Relaxed structures: PuO

A uniaxial stress strained PuO along [1-100]. Positive strain is tensile. The atoms and the rest of the lattice relaxed, so that the only stress is the imposed one.

PuO (R-3m), +0.8% uniaxial strain along [1-100], spin-polarized, relaxed in PBEsol:
{"group": "C2/m", "cell": {"a": 5.895, "b": 3.372, "c": 3.461, "beta": 124.79}, "sites": [["O", "2a", 0, 0, 0], ["Pu", "2d", 0, 0.5, 0.5]]}

PuO (R-3m), +1.6% uniaxial strain along [1-100], spin-polarized, relaxed in PBEsol:
{"group": "C2/m", "cell": {"a": 5.942, "b": 3.368, "c": 3.468, "beta": 125.22}, "sites": [["O", "2a", 0, 0, 0], ["Pu", "2d", 0, 0.5, 0.5]]}

PuO (R-3m), +2.4% uniaxial strain along [1-100], spin-polarized, relaxed in PBEsol:
{"group": "C2/m", "cell": {"a": 5.97, "b": 3.363, "c": 3.475, "beta": 125.41}, "sites": [["O", "2a", 0, 0, 0], ["Pu", "2d", 0, 0.5, 0.5]]}

PuO (R-3m), +2.4% uniaxial strain along [1-100], other dimensions held, spin-polarized, relaxed in PBEsol:
{"group": "C2/m", "cell": {"a": 5.988, "b": 3.376, "c": 3.482, "beta": 124.98}, "sites": [["O", "2a", 0, 0, 0], ["Pu", "2d", 0, 0.5, 0.5]]}
